Relaxed structures: KLiZnO2

In KLiZnO2, one Zn atom in 6 was replaced by B or Bi. All runs used one cell of 30 atoms, in which the atoms and the lattice relaxed.

B substituting for Zn in KLiZnO2 (C2/m), 1 in 6, relaxed in r2SCAN:
30
Lattice="5.3983 -4.9633 0.1135 5.3983 4.9633 0.1135 -3.9622 0 7.1455" pbc="T T T"
K 1.142 -0.005 0.997
K 6.649 -1.654 1.134
K 6.54 1.659 1.111
O 4.131 3.309 1.503
O 4.378 -3.292 1.6
O 4.378 -0.017 1.6
Zn 3.563 -1.654 2.31
Zn 3.645 1.629 2.407
Zn 9.044 0.025 2.52
O 1.761 -1.654 2.864
O 1.902 1.648 3.328
Li 5.292 3.309 3.289
Li 5.313 -3.307 3.429
Li 5.313 -0.002 3.429
O 7.301 0.006 3.441
Li 1.554 -3.177 3.928
Li 1.554 -0.132 3.928
O -0.476 -0.016 4.062
Li 1.582 3.309 4.119
O 4.922 1.67 4.175
O 4.59 -1.654 4.386
Zn -2.218 0.024 4.905
Zn 3.18 1.63 5.018
B 3.388 -1.654 5.119
O 2.809 -2.855 5.558
O 2.809 -0.453 5.558
O 2.486 3.309 5.869
K 0.27 -1.654 6.217
K 0.159 1.656 6.335
K 5.557 -0.001 6.449

B substituting for Zn in KLiZnO2 (C2/m), 1 in 6, relaxed in PBEsol:
30
Lattice="5.3974 -4.9529 0.1159 5.3974 4.9529 0.1159 -3.9579 0 7.1191" pbc="T T T"
K 1.144 -0.008 0.993
K 6.645 -1.651 1.139
K 6.542 1.658 1.109
O 4.135 3.302 1.489
O 4.383 -3.286 1.587
O 4.383 -0.016 1.587
Zn 3.563 -1.651 2.299
Zn 3.643 1.625 2.393
Zn 9.041 0.026 2.509
O 1.761 -1.651 2.848
O 1.901 1.644 3.309
Li 5.287 3.302 3.282
Li 5.306 -3.298 3.419
Li 5.306 -0.004 3.419
O 7.298 0.007 3.424
Li 1.565 -3.17 3.92
Li 1.565 -0.132 3.92
O -0.464 -0.015 4.064
Li 1.591 3.302 4.106
O 4.933 1.666 4.18
O 4.597 -1.651 4.38
Zn -2.214 0.024 4.88
Zn 3.183 1.627 4.996
B 3.388 -1.651 5.107
O 2.807 -2.854 5.553
O 2.807 -0.448 5.553
O 2.491 3.302 5.86
K 0.261 -1.651 6.193
K 0.154 1.654 6.313
K 5.551 -0.003 6.429

Bi substituting for Zn in KLiZnO2 (C2/m), 1 in 6, spin-polarized, relaxed in r2SCAN:
30
Lattice="5.5525 -5.0559 0.0669 5.5525 5.0559 0.0669 -4.1408 0 7.2446" pbc="T T T"
K 1.375 0.006 0.979
K 6.927 1.679 1.045
K 6.625 -1.685 1.302
O 4.324 -3.368 1.515
O 4.324 -0.003 1.515
O 4.384 3.371 1.551
Zn 3.68 -1.685 2.397
Zn 9.311 -0.006 2.418
Zn 3.759 1.692 2.351
O 1.817 -1.685 2.98
O 1.976 1.668 3.198
Li 5.492 -3.423 3.291
O 7.529 0.017 3.265
Li 5.492 0.053 3.291
Li 5.442 3.371 3.262
O 5.168 -1.685 3.917
Li 1.475 -3.334 3.995
Li 1.475 -0.036 3.995
Li 1.52 3.371 4.019
O -0.572 0.011 4.083
O 4.981 1.674 4.15
Zn -2.36 -0.045 4.869
Zn 3.192 1.731 4.936
Bi 3.46 -1.685 5.387
O 2.614 3.371 5.839
O 2.376 -3.566 5.876
O 2.376 0.196 5.876
K 0.016 -1.685 6.31
K 0.366 1.626 6.499
K 5.919 0.059 6.566

Bi substituting for Zn in KLiZnO2 (C2/m), 1 in 6, spin-polarized, relaxed in PBEsol:
30
Lattice="5.5496 -5.0497 0.0663 5.5496 5.0497 0.0663 -4.139 0 7.2092" pbc="T T T"
K 1.394 0.006 0.976
K 6.944 1.678 1.042
K 6.624 -1.683 1.296
O 4.317 -3.363 1.498
O 4.317 -0.003 1.498
O 4.388 3.366 1.535
Zn 3.753 1.692 2.333
Zn 3.681 -1.683 2.385
Zn 9.303 -0.009 2.4
O 1.821 -1.683 2.979
O 7.518 0.015 3.234
O 1.968 1.668 3.168
Li 5.434 3.366 3.249
Li 5.476 -3.421 3.27
Li 5.476 0.054 3.27
O 5.168 -1.683 3.908
Li 1.478 -3.339 3.984
Li 1.478 -0.027 3.984
Li 1.529 3.366 4.003
O -0.566 0.01 4.072
O 4.984 1.673 4.138
Zn -2.353 -0.043 4.846
Zn 3.196 1.726 4.912
Bi 3.442 -1.683 5.351
O 2.62 3.366 5.816
O 2.366 -3.571 5.854
O 2.366 0.204 5.854
K 0 -1.683 6.275
K 5.915 0.049 6.532
K 0.366 1.635 6.466
